Relaxed structures: BaIrO4

In BaIrO4, a fraction x of the Ba atoms was replaced by Ca. Every composition used one cell of 12 atoms with 2 of these sites, and the atoms and the lattice relaxed.

BaIrO4 (C2/c), spin-polarized, unstable to distortion according to a learned potential, relaxed in r2SCAN (VASP):
{"group": "C2/c", "cell": {"a": 6.673, "b": 10.046, "c": 6.242, "beta": 109.94}, "sites": [["Ba", "4e", 0, 0.1562, 0.75], ["Ir", "4e", 0, 0.4986, 0.75], ["O", "8f", 0.0122, 0.3722, 0.0254], ["O", "8f", 0.2165, 0.0426, 0.1541]]}

BaIrO4 (C2/c), spin-polarized, unstable to distortion according to a learned potential, relaxed in PBEsol (VASP):
{"group": "C2/c", "cell": {"a": 6.735, "b": 9.895, "c": 6.227, "beta": 110.79}, "sites": [["Ba", "4e", 0, 0.154, 0.75], ["Ir", "4e", 0, 0.4986, 0.75], ["O", "8f", 0.0123, 0.3721, 0.0214], ["O", "8f", 0.2143, 0.0375, 0.1475]]}

BaIrO4 (C2/c), spin-polarized, unstable to distortion according to a learned potential, relaxed in optPBE-vdW (VASP):
{"group": "C2/c", "cell": {"a": 6.725, "b": 10.074, "c": 6.31, "beta": 109.84}, "sites": [["Ba", "4e", 0, 0.1554, 0.75], ["Ir", "4e", 0, 0.4986, 0.75], ["O", "8f", 0.0118, 0.3711, 0.0253], ["O", "8f", 0.2151, 0.0428, 0.1543]]}

BaCaIr2O8 (C2), spin-polarized, relaxed in optPBE-vdW (VASP) (doubtful: the cell's symmetry or starting geometry may have kept it from a lower structure):
{"group": "C2", "cell": {"a": 7.369, "b": 9.114, "c": 6.271, "beta": 115.02}, "sites": [["Ba", "2a", 0, 0.8687, 0], ["Ca", "2b", 0, 0.1383, 0.5], ["Ir", "2a", 0, 0.4909, 0], ["Ir", "2b", 0, 0.5001, 0.5], ["O", "4c", 0.0179, 0.634, 0.7624], ["O", "4c", 0.031, 0.3544, 0.7572], ["O", "4c", 0.2231, 0.0089, 0.3932], ["O", "4c", 0.2237, 0.0037, 0.8291]]}

CaIrO4 (C2/c), spin-polarized, unstable to distortion according to a learned potential, relaxed in PBEsol (VASP) (doubtful: the cell's symmetry or starting geometry may have kept it from a lower structure):
{"group": "C2/c", "cell": {"a": 7.233, "b": 8.32, "c": 6.12, "beta": 115.5}, "sites": [["Ca", "4e", 0, 0.1218, 0.25], ["Ir", "4e", 0, 0.4936, 0.75], ["O", "8f", 0.0098, 0.349, 0.4952], ["O", "8f", 0.2169, 0.0086, 0.1047]]}

CaIrO4 (C2/c), spin-polarized, unstable to distortion according to a learned potential, relaxed in optPBE-vdW (VASP) (doubtful: the cell's symmetry or starting geometry may have kept it from a lower structure):
{"group": "C2/c", "cell": {"a": 7.337, "b": 8.387, "c": 6.209, "beta": 115.65}, "sites": [["Ca", "4e", 0, 0.1205, 0.25], ["Ir", "4e", 0, 0.4929, 0.75], ["O", "8f", 0.0099, 0.3475, 0.4938], ["O", "8f", 0.2179, 0.0102, 0.1043]]}
